Trigonal VMoNbC3 from first principles

This crystal was modelled from VTaNbC3 (P-3m1; itself made from TaC by substitution) by replacing Ta by Mo.

Method
Structure relaxed by r2SCAN in the program VASP. Relaxed separately: PBEsol (VASP) and the machine-learned potential PET-MAD-S 1.6.

Computing times, on virtual CPUs of a shared server
Method | k-points | One run
r2SCAN (VASP) | 11×11×2 | not given
r2SCAN (GPAW) | 11×11×2 | 2.9 min on 8 CPUs
PBEsol (VASP) | 11×11×2 | not given
LAK (VASP) | 11×11×2 | not given
PET-MAD-S 1.6 | n/a | under 1 s on 1 CPU
One run is the wall time to compute the 12-atom cell from scratch, at fixed geometry with those k-points, plus any analysis of its bands, orbitals and charges, which differs between methods.

A machine-learned potential finds that this structure, once disturbed, distorts and gains at least 5 meV per atom. The density of states is a broadened average over interpolated bands, and can be 20% or more from the value at the Fermi level itself. The formation energy's elemental references include diamond-cubic C.

Properties
Formation energy (eV/atom): r2SCAN gives −0.377, PBEsol gives −0.347, PET-MAD-S 1.6 gives −0.375
Volume per atom (Å³): r2SCAN gives 10.20, PBEsol gives 9.98, PET-MAD-S 1.6 gives 10.24
Bulk modulus (GPa): PET-MAD-S 1.6 gives 260
Density of states within 0.4 eV of E_F (states/eV per atom): r2SCAN gives 0.51, PBEsol gives 0.51

It has no band gap in r2SCAN, and the states at the Fermi level are mainly V d and Mo d.

Stability
At 0 K, PET-MAD-S 1.6 finds it unstable, with imaginary vibration in a supercell of 48 atoms (down to 200i cm⁻¹).

Structure
The crystal is trigonal (P-3m1). Its primitive cell in POSCAR format:
VMoNbC3
1.0
3.0725 0 0
-1.5363 2.6609 0
0 0 14.9764
C V Nb Mo
6 2 2 2
Direct
0.3333 0.6667 0.9123
0 0 0.7428
0.6667 0.3333 0.5883
0.3333 0.6667 0.4117
0 0 0.2572
0.6667 0.3333 0.0877
0.3333 0.6667 0.6654
0.6667 0.3333 0.3346
0 0 0
0 0 0.5
0.6667 0.3333 0.8284
0.3333 0.6667 0.1716